Relaxed structures: Cs4RhO4

In Cs4RhO4, one O atom in 16 was replaced by N or F. All runs used one cell of 36 atoms, in which the atoms and the lattice relaxed.

Cs4RhO4 (I4/m), spin-polarized, not the ground state, relaxed in PBEsol:
{"group": "I4/m", "cell": {"a": 8.611, "c": 5.793}, "sites": [["Cs", "8h", 0.1092, 0.7047, 0.5], ["O", "8h", 0.0655, 0.7876, 0], ["Rh", "2a", 0, 0, 0]]}

Cs4RhO4 (I4/m), spin-polarized, not the ground state, relaxed in r2SCAN:
{"group": "I4/m", "cell": {"a": 8.708, "c": 5.861}, "sites": [["Cs", "8h", 0.1074, 0.7041, 0.5], ["O", "8h", 0.0655, 0.7896, 0], ["Rh", "2a", 0, 0, 0]]}

Cs4RhO4 (I4/m), spin-polarized, not the ground state, relaxed in r2SCAN+rVV10:
{"group": "I4/m", "cell": {"a": 8.585, "c": 5.804}, "sites": [["Cs", "8h", 0.1011, 0.7033, 0.5], ["O", "8h", 0.0681, 0.7875, 0], ["Rh", "2a", 0, 0, 0]]}

N substituting for O in Cs4RhO4 (I4/m), 1 in 16, spin-polarized, not the ground state, relaxed in HSE06:
36
Lattice="-8.8018 0.006 -5.937 8.8018 -0.006 -5.937 0.0059 -8.7498 5.937" pbc="T T T"
Cs -0.992 -2.579 -8.867
Cs 2.614 -1.019 -8.936
O 0.559 -6.945 -5.937
Cs -1.744 -5.364 -5.937
Cs 1.748 -3.34 -5.937
O -0.609 -1.953 -5.937
Cs -3.35 -1.93 -5.937
Cs 5.442 -1.82 -5.937
O -6.976 -0.556 -5.937
O 1.67 -0.506 -5.937
Cs -2.624 -7.719 -3.072
O -4.945 -6.193 -2.976
O 3.857 -6.199 -2.961
O -2.568 -4.927 -2.951
O 6.234 -4.933 -2.986
Rh -4.39 -4.371 -2.968
Rh 4.412 -4.377 -2.969
O -6.207 -3.816 -2.976
O 2.595 -3.822 -2.961
Cs -0.992 -2.579 -3.007
O 4.964 -2.555 -2.967
O -3.837 -2.549 -2.97
Cs 1.021 -6.158 -2.949
Cs 2.614 -1.019 -2.938
Rh -0.1 -8.689 0
N -1.706 -8.249 0
O 6.986 -8.215 0
Cs 3.325 -6.971 0
Cs -5.433 -6.932 0
O 0.596 -6.777 0
Cs -1.698 -5.306 0
Cs 1.786 -3.403 0
O -0.549 -1.835 0
Rh 0.005 -0.015 0
Cs 1.021 -6.158 2.949
Cs -2.624 -7.719 3.072

N substituting for O in Cs4RhO4 (I4/m), 1 in 16, spin-polarized, not the ground state, relaxed in PBEsol:
36
Lattice="-8.6207 0.0073 -5.8108 8.6207 -0.0073 -5.8108 0.0071 -8.5756 5.8108" pbc="T T T"
Cs -0.916 -2.526 -8.705
Cs 2.551 -0.937 -8.739
O 0.569 -6.755 -5.811
Cs -1.737 -5.208 -5.811
Cs 1.726 -3.328 -5.811
O -0.608 -1.936 -5.811
Cs -3.307 -1.847 -5.811
Cs 5.276 -1.802 -5.811
O -6.785 -0.556 -5.811
O 1.681 -0.526 -5.811
Cs -2.554 -7.627 -2.989
O -4.866 -6.111 -2.924
O 3.754 -6.118 -2.887
Cs 0.942 -6.043 -2.901
O 6.148 -4.857 -2.925
O -2.473 -4.849 -2.885
Rh -4.301 -4.282 -2.906
Rh 4.32 -4.289 -2.905
O -6.126 -3.715 -2.898
O 2.495 -3.722 -2.913
O -3.737 -2.451 -2.908
Cs -0.916 -2.526 -2.917
O 4.884 -2.459 -2.903
Cs 2.551 -0.937 -2.883
Rh -0.112 -8.54 0
N -1.744 -8.042 0
O 6.802 -8.036 0
Cs -5.254 -6.775 0
Cs 3.307 -6.835 0
O 0.597 -6.644 0
Cs -1.659 -5.177 0
Cs 1.779 -3.378 0
O -0.553 -1.845 0
Rh 0.008 -0.012 0
Cs 0.942 -6.043 2.901
Cs -2.554 -7.627 2.989

N substituting for O in Cs4RhO4 (I4/m), 1 in 16, spin-polarized, not the ground state, relaxed in r2SCAN:
36
Lattice="-8.7244 0.0052 -5.8828 8.7244 -0.0052 -5.8828 0.0051 -8.676 5.8828" pbc="T T T"
Cs -0.915 -2.561 -8.804
Cs 2.583 -0.934 -8.844
O 0.573 -6.858 -5.883
Cs -1.752 -5.255 -5.883
Cs 1.746 -3.384 -5.883
O -0.614 -1.954 -5.883
Cs -3.379 -1.869 -5.883
Cs 5.321 -1.808 -5.883
O -6.884 -0.569 -5.883
O 1.684 -0.53 -5.883
Cs -2.595 -7.73 -3.033
O -4.926 -6.166 -2.952
O 6.203 -4.913 -2.961
Cs -0.915 -2.561 -2.962
O 3.798 -6.171 -2.931
Cs 0.938 -6.106 -2.931
O -2.522 -4.908 -2.922
Rh -4.353 -4.333 -2.939
Rh 4.371 -4.339 -2.943
O -6.181 -3.76 -2.938
O 2.543 -3.765 -2.945
O -3.783 -2.499 -2.943
O 4.942 -2.505 -2.94
Cs 2.583 -0.934 -2.922
Rh -0.11 -8.638 0
N -1.729 -8.14 0
O 6.899 -8.128 0
Cs -5.311 -6.867 0
Cs 3.364 -6.918 0
O 0.613 -6.725 0
Cs -1.681 -5.207 0
Cs 1.792 -3.435 0
O -0.562 -1.848 0
Rh 0.007 -0.014 0
Cs 0.938 -6.106 2.931
Cs -2.595 -7.73 3.033

N substituting for O in Cs4RhO4 (I4/m), 1 in 16, spin-polarized, not the ground state, relaxed in r2SCAN+rVV10:
36
Lattice="-8.5966 0.0026 -5.8196 8.5966 -0.0026 -5.8196 0.0025 -8.5545 5.8196" pbc="T T T"
Cs -0.848 -2.533 -8.714
Cs 2.546 -0.865 -8.742
O 0.579 -6.742 -5.82
Cs -1.738 -5.133 -5.82
Cs 1.72 -3.39 -5.82
O -0.625 -1.944 -5.82
Cs -3.384 -1.815 -5.82
Cs 5.183 -1.776 -5.82
O -6.763 -0.581 -5.82
O 1.681 -0.544 -5.82
Cs -2.559 -7.679 -2.997
O -4.874 -6.1 -2.919
O 3.723 -6.102 -2.901
Cs 0.867 -6.015 -2.901
O -2.466 -4.861 -2.887
O 6.131 -4.864 -2.933
Rh -4.29 -4.274 -2.906
Rh 4.307 -4.277 -2.913
O -6.111 -3.689 -2.902
O 2.486 -3.691 -2.917
Cs -0.848 -2.533 -2.925
O -3.708 -2.447 -2.912
O 4.889 -2.449 -2.908
Cs 2.546 -0.865 -2.897
Rh -0.113 -8.522 0
N -1.725 -8.001 0
O 6.774 -7.995 0
Cs -5.182 -6.777 0
Cs 3.369 -6.83 0
O 0.625 -6.618 0
Cs -1.66 -5.087 0
Cs 1.771 -3.436 0
O -0.573 -1.841 0
Rh 0.007 -0.014 0
Cs 0.867 -6.015 2.901
Cs -2.559 -7.679 2.997

F substituting for O in Cs4RhO4 (I4/m), 1 in 16, spin-polarized, not the ground state, relaxed in HSE06:
36
Lattice="-9.1449 0.2032 -5.894 9.1449 -0.2032 -5.894 0.203 -8.682 5.894" pbc="T T T"
Cs -1.036 -2.443 -8.872
Cs 2.876 -1.076 -8.898
O 0.661 -6.855 -5.894
Cs -1.62 -5.338 -5.894
Cs 1.98 -3.53 -5.894
Cs -3.369 -1.861 -5.894
Cs 5.594 -1.906 -5.894
O -0.436 -1.6 -5.894
O 2.489 -0.675 -5.894
O -7.426 -0.351 -5.894
Rh 0.724 -0.187 -5.894
O -4.987 -6.063 -3.002
Rh -4.447 -4.24 -2.965
O -6.278 -3.707 -2.955
O -3.901 -2.42 -2.986
Cs -2.61 -7.597 -2.903
Cs 1.292 -6.285 -2.905
O 4.158 -6.266 -2.892
O 6.525 -4.986 -2.948
O -2.62 -4.783 -2.946
Rh 4.698 -4.443 -2.929
O 2.867 -3.91 -2.939
O 5.244 -2.623 -2.908
Cs -1.035 -2.443 -2.916
Cs 2.876 -1.076 -2.89
Rh 9.254 -8.881 0
O 7.432 -8.319 0
F -3.037 -7.804 0
O 0.588 -7.069 0
Cs -5.585 -6.705 0
Cs 3.86 -6.738 0
Cs -1.766 -5.283 0
Cs 1.794 -3.311 0
O -0.64 -1.826 0
Cs -2.61 -7.597 2.903
Cs 1.292 -6.285 2.905

F substituting for O in Cs4RhO4 (I4/m), 1 in 16, spin-polarized, not the ground state, relaxed in PBEsol:
36
Lattice="-8.9254 0.1793 -5.7857 8.9254 -0.1793 -5.7857 0.1789 -8.5257 5.7857" pbc="T T T"
Cs 2.782 -1 -8.764
Cs -0.96 -2.407 -8.716
O 0.654 -6.686 -5.786
Cs -1.603 -5.194 -5.786
Cs 1.926 -3.495 -5.786
Cs -3.355 -1.853 -5.786
Cs 5.404 -1.856 -5.786
O -0.464 -1.591 -5.786
O 2.442 -0.666 -5.786
O -7.199 -0.392 -5.786
Rh 0.68 -0.17 -5.786
Rh 8.831 -0.177 -5.786
Cs -2.519 -7.517 -2.851
Cs 1.192 -6.159 -2.876
O 4.026 -6.19 -2.859
O -4.9 -6.011 -2.927
O 6.409 -4.906 -2.878
O -2.516 -4.726 -2.907
Rh 4.574 -4.356 -2.881
Rh -4.352 -4.177 -2.905
O 2.735 -3.811 -2.889
O -6.191 -3.632 -2.897
O 5.13 -2.526 -2.866
Cs -0.96 -2.407 -2.856
O -3.795 -2.347 -2.92
Cs 2.782 -1 -2.807
O 7.181 -8.125 0
F -2.898 -7.683 0
O 0.559 -6.894 0
Cs -5.425 -6.592 0
Cs 3.795 -6.612 0
Cs -1.769 -5.126 0
Cs 1.756 -3.31 0
O -0.655 -1.845 0
Cs -2.519 -7.517 2.851
Cs 1.192 -6.159 2.876

F substituting for O in Cs4RhO4 (I4/m), 1 in 16, spin-polarized, not the ground state, relaxed in r2SCAN:
36
Lattice="-9.0102 0.1613 -5.8457 9.0102 -0.1613 -5.8457 0.1612 -8.6386 5.8457" pbc="T T T"
Cs 2.817 -0.985 -8.856
Cs -0.943 -2.466 -8.793
O 0.631 -6.809 -5.846
Cs -1.639 -5.253 -5.846
Cs 1.911 -3.517 -5.846
Cs -3.417 -1.861 -5.846
Cs 5.436 -1.868 -5.846
O -0.502 -1.574 -5.846
O 2.437 -0.671 -5.846
O -7.281 -0.417 -5.846
Rh 0.671 -0.159 -5.846
Rh 8.913 -0.167 -5.846
O -4.953 -6.08 -2.96
O -2.56 -4.804 -2.955
Cs -2.536 -7.646 -2.865
Cs 1.17 -6.22 -2.89
O 4.057 -6.242 -2.886
O 6.451 -4.965 -2.891
Rh 4.613 -4.407 -2.908
Rh -4.397 -4.246 -2.938
O 2.772 -3.851 -2.924
O -6.239 -3.69 -2.922
O 5.18 -2.576 -2.9
Cs -0.943 -2.466 -2.898
O -3.83 -2.415 -2.945
Cs 2.817 -0.985 -2.835
O 7.242 -8.226 0
F -2.957 -7.776 0
O 0.522 -6.981 0
Cs -5.497 -6.677 0
Cs 3.845 -6.74 0
Cs -1.806 -5.189 0
Cs 1.786 -3.374 0
O -0.656 -1.849 0
Cs -2.536 -7.646 2.865
Cs 1.17 -6.22 2.89

F substituting for O in Cs4RhO4 (I4/m), 1 in 16, spin-polarized, not the ground state, relaxed in r2SCAN+rVV10:
36
Lattice="-8.8356 0.1257 -5.7866 8.8356 -0.1257 -5.7866 0.1259 -8.5339 5.7866" pbc="T T T"
Cs 2.754 -0.907 -8.776
Cs -0.862 -2.47 -8.693
O 0.6 -6.721 -5.787
Cs -1.632 -5.142 -5.787
Cs 1.831 -3.48 -5.787
Cs -3.445 -1.837 -5.787
Cs 5.277 -1.826 -5.787
O -0.565 -1.537 -5.787
O 2.368 -0.664 -5.787
O -7.111 -0.47 -5.787
Rh 0.614 -0.129 -5.787
Rh 8.737 -0.141 -5.787
O 3.944 -6.17 -2.861
Cs 1.068 -6.109 -2.863
O -4.892 -6.044 -2.925
O -2.494 -4.787 -2.938
Rh 4.513 -4.342 -2.881
Rh -4.323 -4.216 -2.906
O 2.679 -3.769 -2.909
O -6.157 -3.643 -2.877
Cs -0.862 -2.47 -2.881
O 5.096 -2.519 -2.88
O -3.739 -2.394 -2.906
Cs -2.469 -7.624 -2.825
O 6.342 -4.912 -2.848
Cs 2.754 -0.907 -2.797
O 7.037 -8.084 0
F -2.866 -7.687 0
O 0.473 -6.842 0
Cs 3.811 -6.693 0
Cs -5.39 -6.607 0
Cs -1.807 -5.075 0
Cs 1.756 -3.399 0
O -0.664 -1.853 0
Cs -2.469 -7.624 2.825
Cs 1.068 -6.109 2.863
